Relaxed structures: MgCd3SeTe3

In MgCd3SeTe3, one Se atom in 4 was replaced by As or Sb. All runs used one cell of 32 atoms, in which the atoms and the lattice relaxed.

MgCd3SeTe3 (Amm2), relaxed in r2SCAN:
{"group": "Amm2", "cell": {"a": 4.553, "b": 9.091, "c": 12.828}, "sites": [["Cd", "2a", 0, 0, 0.4917], ["Cd", "4e", 0.5, 0.2404, 0.2544], ["Mg", "2a", 0, 0, 0.9993], ["Se", "2b", 0.5, 0, 0.3762], ["Te", "2b", 0.5, 0, 0.8767], ["Te", "4d", 0, 0.2484, 0.1236]]}

As substituting for Se in MgCd3SeTe3 (Amm2), 1 in 4, relaxed in r2SCAN:
{"group": "Cmm2", "cell": {"a": 9.055, "b": 18.219, "c": 12.849}, "sites": [["As", "2b", 0, 0.5, 0.6259], ["Cd", "4c", 0.25, 0.25, 0.0083], ["Cd", "4d", 0.2421, 0.5, 0.5128], ["Cd", "4e", 0, 0.1185, 0.7458], ["Cd", "4e", 0, 0.1299, 0.2441], ["Cd", "4e", 0, 0.37, 0.2467], ["Cd", "4e", 0, 0.3821, 0.7395], ["Mg", "4c", 0.25, 0.25, 0.5005], ["Mg", "4d", 0.2485, 0.5, 0.9987], ["Se", "2a", 0, 0, 0.623], ["Se", "4e", 0, 0.2504, 0.1244], ["Te", "2a", 0, 0, 0.1224], ["Te", "2b", 0, 0.5, 0.1245], ["Te", "4e", 0, 0.2484, 0.6246], ["Te", "8f", 0.2487, 0.375, 0.8765], ["Te", "8f", 0.2487, 0.1252, 0.3768]]}

As substituting for Se in MgCd3SeTe3 (Amm2), 1 in 4, relaxed in PBEsol:
{"group": "Cmm2", "cell": {"a": 8.984, "b": 18.062, "c": 12.728}, "sites": [["As", "2b", 0, 0.5, 0.6259], ["Cd", "4c", 0.25, 0.25, 0.0084], ["Cd", "4d", 0.2423, 0.5, 0.5132], ["Cd", "4e", 0, 0.1182, 0.7459], ["Cd", "4e", 0, 0.13, 0.2441], ["Cd", "4e", 0, 0.3699, 0.2471], ["Cd", "4e", 0, 0.3819, 0.7396], ["Mg", "4c", 0.25, 0.25, 0.5002], ["Mg", "4d", 0.2484, 0.5, 0.9982], ["Se", "2a", 0, 0, 0.6227], ["Se", "4e", 0, 0.2505, 0.1243], ["Te", "2a", 0, 0, 0.1233], ["Te", "2b", 0, 0.5, 0.1256], ["Te", "4e", 0, 0.2483, 0.6258], ["Te", "8f", 0.2484, 0.3743, 0.8757], ["Te", "8f", 0.2485, 0.1244, 0.3764]]}

Sb substituting for Se in MgCd3SeTe3 (Amm2), 1 in 4, relaxed in r2SCAN:
{"group": "Cmm2", "cell": {"a": 9.054, "b": 18.292, "c": 12.966}, "sites": [["Cd", "4c", 0.25, 0.25, 0.0102], ["Cd", "4d", 0.2456, 0, 0.5021], ["Cd", "4e", 0, 0.1186, 0.7463], ["Cd", "4e", 0, 0.1309, 0.2406], ["Cd", "4e", 0, 0.3709, 0.2464], ["Cd", "4e", 0, 0.3757, 0.7479], ["Mg", "4c", 0.25, 0.25, 0.5011], ["Mg", "4d", 0.2486, 0.5, 0.9996], ["Sb", "2b", 0, 0.5, 0.6269], ["Se", "2a", 0, 0, 0.6237], ["Se", "4e", 0, 0.2518, 0.1245], ["Te", "2a", 0, 0, 0.1228], ["Te", "2b", 0, 0.5, 0.1246], ["Te", "4e", 0, 0.2467, 0.6246], ["Te", "8f", 0.247, 0.127, 0.3744], ["Te", "8f", 0.2484, 0.1255, 0.8795]]}

Sb substituting for Se in MgCd3SeTe3 (Amm2), 1 in 4, relaxed in PBEsol:
{"group": "Cmm2", "cell": {"a": 8.968, "b": 18.136, "c": 12.863}, "sites": [["Cd", "4c", 0.25, 0.25, 0.0103], ["Cd", "4d", 0.2458, 0, 0.5021], ["Cd", "4e", 0, 0.1183, 0.7461], ["Cd", "4e", 0, 0.131, 0.2402], ["Cd", "4e", 0, 0.3708, 0.2469], ["Cd", "4e", 0, 0.3756, 0.748], ["Mg", "4c", 0.25, 0.25, 0.5009], ["Mg", "4d", 0.2483, 0.5, 0.9991], ["Sb", "2b", 0, 0.5, 0.6271], ["Se", "2a", 0, 0, 0.6235], ["Se", "4e", 0, 0.2521, 0.1246], ["Te", "2a", 0, 0, 0.1235], ["Te", "2b", 0, 0.5, 0.126], ["Te", "4e", 0, 0.2468, 0.6259], ["Te", "8f", 0.2465, 0.1263, 0.3741], ["Te", "8f", 0.2484, 0.1262, 0.8788]]}
